Relaxed structures: NdBi2O4Br

In NdBi2O4Br, one Bi atom in 8 was replaced by Ge or Pb. All runs used one cell of 32 atoms, in which the atoms and the lattice relaxed.

NdBi2O4Br (P4/mmm), spin-polarized, relaxed in PBEsol (VASP):
{"group": "P4/mmm", "cell": {"a": 3.917, "c": 9.092}, "sites": [["Bi", "2h", 0.5, 0.5, 0.2773], ["Br", "1b", 0, 0, 0.5], ["Nd", "1a", 0, 0, 0], ["O", "4i", 0, 0.5, 0.1568]]}

Ge substituting for Bi in NdBi2O4Br (P4/mmm), 1 in 8, spin-polarized, relaxed in PBEsol (VASP):
{"group": "I4mm", "cell": {"a": 7.763, "c": 18.161}, "sites": [["Bi", "2a", 0, 0, 0.1096], ["Bi", "2a", 0, 0, 0.3898], ["Bi", "2a", 0, 0, 0.8904], ["Bi", "4b", 0, 0.5, 0.1115], ["Bi", "4b", 0, 0.5, 0.389], ["Br", "8c", 0.2472, 0.2472, 0.998], ["Ge", "2a", 0, 0, 0.6226], ["Nd", "8c", 0.2482, 0.2482, 0.749], ["O", "8d", 0, 0.2473, 0.6731], ["O", "8d", 0, 0.2492, 0.1716], ["O", "8d", 0, 0.2497, 0.8277], ["O", "8d", 0, 0.2501, 0.3272]]}

Pb substituting for Bi in NdBi2O4Br (P4/mmm), 1 in 8, spin-polarized, relaxed in PBEsol (VASP):
{"group": "I4mm", "cell": {"a": 7.82, "c": 18.268}, "sites": [["Bi", "2a", 0, 0, 0.1108], ["Bi", "2a", 0, 0, 0.3876], ["Bi", "2a", 0, 0, 0.8893], ["Bi", "4b", 0, 0.5, 0.114], ["Bi", "4b", 0, 0.5, 0.3881], ["Br", "8c", 0.2484, 0.2484, 0.997], ["Nd", "8c", 0.2492, 0.2492, 0.7493], ["O", "8d", 0, 0.2456, 0.1721], ["O", "8d", 0, 0.2493, 0.8282], ["O", "8d", 0, 0.25, 0.327], ["O", "8d", 0, 0.2608, 0.6767], ["Pb", "2a", 0, 0, 0.6069]]}
